Relaxed structures: Pd2LiBi

The Li and Bi atoms of Pd2LiBi were arranged in different patterns on the sites that they share. All patterns used one cell of 16 atoms with 8 of these sites, and the atoms and the lattice relaxed.

Pd2LiBi (P4/mmm), P4/mmm order with 67% unlike pairs, relaxed in PBEsol (VASP):
{"group": "P4/mmm", "cell": {"a": 4.188, "c": 3.817}, "sites": [["Bi", "1c", 0.5, 0.5, 0], ["Li", "1a", 0, 0, 0], ["Pd", "2e", 0, 0.5, 0.5]]}

Pd2LiBi (P4/mmm), P4/mmm order with 33% unlike pairs, relaxed in PBEsol (VASP):
{"group": "P4/mmm", "cell": {"a": 3.412, "c": 5.876}, "sites": [["Bi", "1a", 0, 0, 0], ["Li", "1b", 0, 0, 0.5], ["Pd", "2h", 0.5, 0.5, 0.2674]]}
